Relaxed structures: Ni3Ge

In Ni3Ge, a fraction x of the Ge atoms was replaced by Ga. Every composition used one cell of 12 atoms with 3 of these sites, and the atoms and the lattice relaxed.

Ni9GaGe2 (P-3m1), spin-polarized, relaxed in PBEsol:
{"group": "P-3m1", "cell": {"a": 4.986, "c": 6.106}, "sites": [["Ga", "1a", 0, 0, 0], ["Ge", "2d", "1/3", "2/3", 0.6685], ["Ni", "3e", 0, 0.5, 0], ["Ni", "6i", 0.1669, 0.3338, 0.3338]]}

Ni9GaGe2 (P-3m1), spin-polarized, relaxed in r2SCAN+rVV10:
{"group": "P-3m1", "cell": {"a": 4.983, "c": 6.1}, "sites": [["Ga", "1a", 0, 0, 0], ["Ge", "2d", "1/3", "2/3", 0.6686], ["Ni", "3e", 0, 0.5, 0], ["Ni", "6i", 0.1669, 0.3337, 0.3337]]}

Ni9GaGe2 (P-3m1), spin-polarized, relaxed in HSE06 (doubtful):
{"group": "P-3m1", "cell": {"a": 5.041, "c": 6.174}, "sites": [["Ga", "1a", 0, 0, 0], ["Ge", "2d", "1/3", "2/3", 0.6709], ["Ni", "3e", 0, 0.5, 0], ["Ni", "6i", 0.167, 0.3341, 0.3343]]}

Ni9GaGe2 (P-3m1), spin-polarized, relaxed in HISS (doubtful):
{"group": "P-3m1", "cell": {"a": 5.019, "c": 6.148}, "sites": [["Ga", "1a", 0, 0, 0], ["Ge", "2d", "1/3", "2/3", 0.6728], ["Ni", "3e", 0, 0.5, 0], ["Ni", "6i", 0.1673, 0.3347, 0.3352]]}

Ni9Ga2Ge (P-3m1), spin-polarized, relaxed in PBEsol:
{"group": "P-3m1", "cell": {"a": 4.989, "c": 6.109}, "sites": [["Ga", "2d", "1/3", "2/3", 0.6642], ["Ge", "1a", 0, 0, 0], ["Ni", "3e", 0, 0.5, 0], ["Ni", "6i", 0.1664, 0.3328, 0.3324]]}

Ni9Ga2Ge (P-3m1), spin-polarized, relaxed in r2SCAN+rVV10:
{"group": "P-3m1", "cell": {"a": 4.986, "c": 6.104}, "sites": [["Ga", "2d", "1/3", "2/3", 0.6641], ["Ge", "1a", 0, 0, 0], ["Ni", "3e", 0, 0.5, 0], ["Ni", "6i", 0.1664, 0.3329, 0.3326]]}

Ni9Ga2Ge (P-3m1), spin-polarized, relaxed in HSE06 (doubtful):
{"group": "P-3m1", "cell": {"a": 5.032, "c": 6.181}, "sites": [["Ga", "2d", "1/3", "2/3", 0.6631], ["Ge", "1a", 0, 0, 0], ["Ni", "3e", 0, 0.5, 0], ["Ni", "6i", 0.1661, 0.3322, 0.3321]]}

Ni9Ga2Ge (P-3m1), spin-polarized, relaxed in HISS (doubtful):
{"group": "P-3m1", "cell": {"a": 5.012, "c": 6.157}, "sites": [["Ga", "2d", "1/3", "2/3", 0.6617], ["Ge", "1a", 0, 0, 0], ["Ni", "3e", 0, 0.5, 0], ["Ni", "6i", 0.1658, 0.3317, 0.3313]]}

Ni3Ga (Pm-3m), spin-polarized, relaxed in r2SCAN:
{"group": "Pm-3m", "cell": {"a": 3.539}, "sites": [["Ga", "1a", 0, 0, 0], ["Ni", "3c", 0, 0.5, 0.5]]}

Ni3Ga (started in Pm-3m), spin-polarized, relaxed in HISS (doubtful):
{"group": "R-3m", "cell": {"a": 5.019, "c": 6.141}, "sites": [["Ga", "3a", 0, 0, 0], ["Ni", "9e", 0, 0.5, 0]]}
